Relaxed structures: P4SO6

Hydrostatic pressure was applied to P4SO6. The atoms and the lattice relaxed at each pressure.

P4SO6 (P21/c), relaxed in r2SCAN+D3(BJ):
{"group": "P2_1/c", "cell": {"a": 8.195, "b": 9.099, "c": 9.46, "beta": 90.11}, "sites": [["O", "4e", 0.1274, 0.6596, 0.1918], ["O", "4e", 0.1375, 0.114, 0.7353], ["O", "4e", 0.1495, 0.5591, 0.4397], ["O", "4e", 0.3774, 0.5151, 0.1247], ["O", "4e", 0.3889, 0.6884, 0.3301], ["O", "4e", 0.4014, 0.0832, 0.8711], ["P", "4e", 0.1741, 0.5052, 0.1091], ["P", "4e", 0.1872, 0.7099, 0.351], ["P", "4e", 0.2015, 0.1112, 0.9007], ["P", "4e", 0.4716, 0.5424, 0.2702], ["S", "4e", 0.2983, 0.0509, 0.2444]]}

P4SO6 (P21/c), relaxed in rVV10:
{"group": "P2_1/c", "cell": {"a": 8.168, "b": 9.142, "c": 9.496, "beta": 90.88}, "sites": [["O", "4e", 0.127, 0.6654, 0.1841], ["O", "4e", 0.1353, 0.1129, 0.7274], ["O", "4e", 0.1463, 0.562, 0.4357], ["O", "4e", 0.383, 0.5179, 0.1207], ["O", "4e", 0.394, 0.6924, 0.3299], ["O", "4e", 0.4049, 0.083, 0.8704], ["P", "4e", 0.1752, 0.5087, 0.1014], ["P", "4e", 0.1872, 0.715, 0.3472], ["P", "4e", 0.1995, 0.1106, 0.8968], ["P", "4e", 0.4769, 0.5444, 0.27], ["S", "4e", 0.2891, 0.0527, 0.2411]]}

P4SO6 (P21/c), relaxed in r2SCAN+rVV10:
{"group": "P2_1/c", "cell": {"a": 8.164, "b": 9.07, "c": 9.441, "beta": 90.08}, "sites": [["O", "4e", 0.1268, 0.6602, 0.1917], ["O", "4e", 0.1367, 0.1144, 0.7358], ["O", "4e", 0.1489, 0.5595, 0.4403], ["O", "4e", 0.3778, 0.5149, 0.1247], ["O", "4e", 0.3893, 0.6892, 0.3303], ["O", "4e", 0.4018, 0.0835, 0.8718], ["P", "4e", 0.1736, 0.505, 0.109], ["P", "4e", 0.1866, 0.7108, 0.3513], ["P", "4e", 0.2009, 0.1116, 0.9015], ["P", "4e", 0.4722, 0.5424, 0.2705], ["S", "4e", 0.2965, 0.051, 0.2443]]}

P4SO6 (P21/c), relaxed in HSE06+D3(BJ):
{"group": "P2_1/c", "cell": {"a": 8.179, "b": 9.041, "c": 9.397, "beta": 90.52}, "sites": [["O", "4e", 0.1292, 0.6604, 0.19], ["O", "4e", 0.139, 0.1136, 0.7326], ["O", "4e", 0.151, 0.5588, 0.4377], ["O", "4e", 0.3779, 0.5159, 0.1235], ["O", "4e", 0.3899, 0.6886, 0.3302], ["O", "4e", 0.4019, 0.0836, 0.8701], ["P", "4e", 0.1752, 0.5061, 0.1066], ["P", "4e", 0.1889, 0.7105, 0.3499], ["P", "4e", 0.2028, 0.1117, 0.8988], ["P", "4e", 0.4723, 0.5425, 0.2698], ["S", "4e", 0.2975, 0.0509, 0.2435]]}

P4SO6 (P21/c), at 1 GPa, relaxed in r2SCAN+D3(BJ):
{"group": "P2_1/c", "cell": {"a": 8.062, "b": 8.867, "c": 9.209, "beta": 90.98}, "sites": [["O", "4e", 0.1253, 0.6642, 0.1856], ["O", "4e", 0.1345, 0.1164, 0.7297], ["O", "4e", 0.1477, 0.5596, 0.4396], ["O", "4e", 0.3784, 0.5155, 0.1193], ["O", "4e", 0.3914, 0.6921, 0.3313], ["O", "4e", 0.4034, 0.0867, 0.8721], ["P", "4e", 0.1716, 0.5057, 0.1006], ["P", "4e", 0.1864, 0.7146, 0.3502], ["P", "4e", 0.2001, 0.1152, 0.9003], ["P", "4e", 0.4742, 0.5425, 0.2697], ["S", "4e", 0.292, 0.0515, 0.2432]]}

P4SO6 (P21/c), at 1 GPa, relaxed in rVV10:
{"group": "P2_1/c", "cell": {"a": 8.072, "b": 8.924, "c": 9.281, "beta": 91.54}, "sites": [["O", "4e", 0.1254, 0.6679, 0.1798], ["O", "4e", 0.1328, 0.1169, 0.7239], ["O", "4e", 0.145, 0.5612, 0.4365], ["O", "4e", 0.3832, 0.5162, 0.1168], ["O", "4e", 0.396, 0.6943, 0.3314], ["O", "4e", 0.4065, 0.0877, 0.872], ["P", "4e", 0.1729, 0.5073, 0.0953], ["P", "4e", 0.1867, 0.7179, 0.3474], ["P", "4e", 0.1984, 0.1158, 0.8977], ["P", "4e", 0.4784, 0.5428, 0.2702], ["S", "4e", 0.2848, 0.0518, 0.2401]]}

P4SO6 (P21/c), at 1 GPa, relaxed in r2SCAN+rVV10:
{"group": "P2_1/c", "cell": {"a": 8.044, "b": 8.844, "c": 9.197, "beta": 90.9}, "sites": [["O", "4e", 0.1251, 0.6644, 0.1859], ["O", "4e", 0.134, 0.1169, 0.7306], ["O", "4e", 0.1474, 0.5598, 0.4404], ["O", "4e", 0.3787, 0.515, 0.1195], ["O", "4e", 0.3918, 0.6925, 0.3316], ["O", "4e", 0.4037, 0.0872, 0.8729], ["P", "4e", 0.1713, 0.5052, 0.101], ["P", "4e", 0.1861, 0.7152, 0.3507], ["P", "4e", 0.1997, 0.1157, 0.9014], ["P", "4e", 0.4746, 0.5422, 0.2701], ["S", "4e", 0.2908, 0.0514, 0.2432]]}

P4SO6 (P21/c), at 1 GPa, relaxed in HSE06+D3(BJ):
{"group": "P2_1/c", "cell": {"a": 8.064, "b": 8.809, "c": 9.138, "beta": 91.41}, "sites": [["O", "4e", 0.1266, 0.6637, 0.1839], ["O", "4e", 0.1356, 0.1173, 0.7271], ["O", "4e", 0.1489, 0.5582, 0.4378], ["O", "4e", 0.3777, 0.5151, 0.1179], ["O", "4e", 0.3915, 0.6912, 0.3313], ["O", "4e", 0.4032, 0.0881, 0.8713], ["P", "4e", 0.1721, 0.5054, 0.0981], ["P", "4e", 0.1877, 0.7141, 0.3492], ["P", "4e", 0.2011, 0.1168, 0.8986], ["P", "4e", 0.4737, 0.5415, 0.2693], ["S", "4e", 0.2928, 0.0506, 0.2423]]}

P4SO6 (P21/c), at 2 GPa, relaxed in r2SCAN+D3(BJ):
{"group": "P2_1/c", "cell": {"a": 7.987, "b": 8.706, "c": 9.023, "beta": 91.9}, "sites": [["O", "4e", 0.1239, 0.6675, 0.1803], ["O", "4e", 0.1322, 0.1181, 0.7241], ["O", "4e", 0.1466, 0.5595, 0.4385], ["O", "4e", 0.3782, 0.5159, 0.1147], ["O", "4e", 0.3931, 0.6942, 0.3322], ["O", "4e", 0.4045, 0.0896, 0.8724], ["P", "4e", 0.1693, 0.5063, 0.0931], ["P", "4e", 0.1864, 0.7176, 0.3491], ["P", "4e", 0.1992, 0.1185, 0.899], ["P", "4e", 0.4753, 0.5421, 0.2692], ["S", "4e", 0.2888, 0.0516, 0.2417]]}

P4SO6 (P21/c), at 2 GPa, relaxed in rVV10:
{"group": "P2_1/c", "cell": {"a": 7.997, "b": 8.78, "c": 9.143, "beta": 92.02}, "sites": [["O", "4e", 0.1244, 0.6705, 0.177], ["O", "4e", 0.131, 0.1187, 0.7213], ["O", "4e", 0.1441, 0.5612, 0.4368], ["O", "4e", 0.3836, 0.5161, 0.1142], ["O", "4e", 0.3977, 0.6962, 0.3326], ["O", "4e", 0.4078, 0.0903, 0.873], ["P", "4e", 0.1713, 0.5073, 0.0911], ["P", "4e", 0.1866, 0.7206, 0.3475], ["P", "4e", 0.1978, 0.1187, 0.8982], ["P", "4e", 0.4799, 0.5425, 0.2703], ["S", "4e", 0.2813, 0.052, 0.2393]]}

P4SO6 (P21/c), at 2 GPa, relaxed in r2SCAN+rVV10:
{"group": "P2_1/c", "cell": {"a": 7.966, "b": 8.69, "c": 9.025, "beta": 91.8}, "sites": [["O", "4e", 0.1239, 0.6678, 0.1807], ["O", "4e", 0.1318, 0.1185, 0.7249], ["O", "4e", 0.1463, 0.5596, 0.4391], ["O", "4e", 0.3789, 0.5154, 0.1152], ["O", "4e", 0.3938, 0.6944, 0.3325], ["O", "4e", 0.405, 0.0901, 0.873], ["P", "4e", 0.1693, 0.506, 0.0936], ["P", "4e", 0.1863, 0.7181, 0.3495], ["P", "4e", 0.1988, 0.1189, 0.8998], ["P", "4e", 0.476, 0.5418, 0.2697], ["S", "4e", 0.2871, 0.0513, 0.2416]]}

P4SO6 (P21/c), at 2 GPa, relaxed in HSE06+D3(BJ):
{"group": "P2_1/c", "cell": {"a": 7.98, "b": 8.647, "c": 8.964, "beta": 92.22}, "sites": [["O", "4e", 0.125, 0.6671, 0.1791], ["O", "4e", 0.1333, 0.119, 0.7221], ["O", "4e", 0.1477, 0.5583, 0.437], ["O", "4e", 0.3777, 0.5155, 0.1137], ["O", "4e", 0.3932, 0.6935, 0.3322], ["O", "4e", 0.4045, 0.0909, 0.8717], ["P", "4e", 0.1697, 0.506, 0.0912], ["P", "4e", 0.1875, 0.7173, 0.3484], ["P", "4e", 0.2003, 0.1199, 0.8977], ["P", "4e", 0.4751, 0.5414, 0.2689], ["S", "4e", 0.2891, 0.0509, 0.2411]]}

P4SO6 (P21/c), at 3 GPa, relaxed in r2SCAN+D3(BJ):
{"group": "P2_1/c", "cell": {"a": 7.911, "b": 8.579, "c": 8.892, "beta": 93.08}, "sites": [["O", "4e", 0.1229, 0.6714, 0.1749], ["O", "4e", 0.1302, 0.1186, 0.7167], ["O", "4e", 0.1461, 0.5591, 0.4353], ["O", "4e", 0.3784, 0.5176, 0.1105], ["O", "4e", 0.3962, 0.6958, 0.3332], ["O", "4e", 0.4064, 0.0922, 0.8713], ["P", "4e", 0.167, 0.5086, 0.0852], ["P", "4e", 0.1877, 0.7201, 0.3474], ["P", "4e", 0.1989, 0.1213, 0.8954], ["P", "4e", 0.4775, 0.542, 0.2686], ["S", "4e", 0.2842, 0.0514, 0.2394]]}

P4SO6 (P21/c), at 3 GPa, relaxed in rVV10:
{"group": "P2_1/c", "cell": {"a": 7.935, "b": 8.661, "c": 9.031, "beta": 92.58}, "sites": [["O", "4e", 0.1237, 0.6727, 0.1741], ["O", "4e", 0.1293, 0.1204, 0.7181], ["O", "4e", 0.1433, 0.5607, 0.4362], ["O", "4e", 0.3838, 0.5158, 0.1118], ["O", "4e", 0.3994, 0.6971, 0.3337], ["O", "4e", 0.4089, 0.0931, 0.8735], ["P", "4e", 0.1698, 0.5074, 0.0868], ["P", "4e", 0.1869, 0.7225, 0.3474], ["P", "4e", 0.1971, 0.1216, 0.8977], ["P", "4e", 0.4811, 0.5416, 0.2703], ["S", "4e", 0.2783, 0.0515, 0.2381]]}

P4SO6 (P21/c), at 3 GPa, relaxed in r2SCAN+rVV10:
{"group": "P2_1/c", "cell": {"a": 7.899, "b": 8.572, "c": 8.892, "beta": 92.81}, "sites": [["O", "4e", 0.123, 0.6714, 0.1757], ["O", "4e", 0.1299, 0.1189, 0.7184], ["O", "4e", 0.1455, 0.5595, 0.4365], ["O", "4e", 0.3789, 0.5168, 0.1111], ["O", "4e", 0.3962, 0.6961, 0.3335], ["O", "4e", 0.4063, 0.0923, 0.8723], ["P", "4e", 0.1672, 0.508, 0.0863], ["P", "4e", 0.1871, 0.7206, 0.3482], ["P", "4e", 0.1982, 0.1213, 0.897], ["P", "4e", 0.4776, 0.5418, 0.2691], ["S", "4e", 0.2835, 0.0514, 0.2396]]}

P4SO6 (P21/c), at 3 GPa, relaxed in HSE06+D3(BJ):
{"group": "P2_1/c", "cell": {"a": 7.907, "b": 8.513, "c": 8.837, "beta": 93.12}, "sites": [["O", "4e", 0.1239, 0.6706, 0.1748], ["O", "4e", 0.1314, 0.1199, 0.7169], ["O", "4e", 0.1473, 0.5583, 0.4353], ["O", "4e", 0.3779, 0.5168, 0.1101], ["O", "4e", 0.3957, 0.6954, 0.3332], ["O", "4e", 0.4063, 0.0934, 0.8713], ["P", "4e", 0.1677, 0.5074, 0.0849], ["P", "4e", 0.1883, 0.7201, 0.3474], ["P", "4e", 0.2, 0.1226, 0.8958], ["P", "4e", 0.4769, 0.5413, 0.2685], ["S", "4e", 0.2851, 0.051, 0.2396]]}
